Relaxed structures: ZnCd3Se4

In ZnCd3Se4, every Cd atom was replaced by Be, Mg or Hg. Each began in the structure of ZnCd3Se4, and the atoms and the lattice relaxed within its symmetry.

ZnCd3Se4 (P-43m), relaxed in PBE (VASP):
{"group": "P-43m", "cell": {"a": 6.083}, "sites": [["Cd", "3d", 0, 0, 0.5], ["Se", "4e", 0.2621, 0.2621, 0.7379], ["Zn", "1b", 0.5, 0.5, 0.5]]}

ZnCd3Se4 (P-43m), relaxed in AM05 (SIESTA):
{"group": "P-43m", "cell": {"a": 5.975}, "sites": [["Cd", "3d", 0, 0, 0.5], ["Se", "4e", 0.2622, 0.2622, 0.7378], ["Zn", "1b", 0.5, 0.5, 0.5]]}

Be3ZnSe4 (P-43m), relaxed in PBE (VASP):
{"group": "P-43m", "cell": {"a": 5.324}, "sites": [["Be", "3d", 0, 0, 0.5], ["Se", "4e", 0.2371, 0.2371, 0.7629], ["Zn", "1b", 0.5, 0.5, 0.5]]}

ZnHg3Se4 (P-43m), relaxed in PBE (VASP):
{"group": "P-43m", "cell": {"a": 6.134}, "sites": [["Hg", "3d", 0, 0, 0.5], ["Se", "4e", 0.2638, 0.2638, 0.7362], ["Zn", "1b", 0.5, 0.5, 0.5]]}

Mg3ZnSe4 (P-43m), held on the lattice of ZnCd3Se4, relaxed in PBE (VASP):
{"group": "P-43m", "cell": {"a": 6.083}, "sites": [["Mg", "3d", 0, 0, 0.5], ["Se", "4e", 0.2559, 0.2559, 0.7441], ["Zn", "1b", 0.5, 0.5, 0.5]]}

Mg3ZnSe4 (P-43m), held on the lattice of ZnCd3Se4, relaxed in PBEsol (our DFT code):
{"group": "P-43m", "cell": {"a": 5.968}, "sites": [["Mg", "3d", 0, 0, 0.5], ["Se", "4e", 0.2577, 0.2577, 0.7423], ["Zn", "1b", 0.5, 0.5, 0.5]]}

Mg3ZnSe4 (P-43m), held on the lattice of ZnCd3Se4, relaxed in r2SCAN (our DFT code):
{"group": "P-43m", "cell": {"a": 6.015}, "sites": [["Mg", "3d", 0, 0, 0.5], ["Se", "4e", 0.2566, 0.2566, 0.7434], ["Zn", "1b", 0.5, 0.5, 0.5]]}
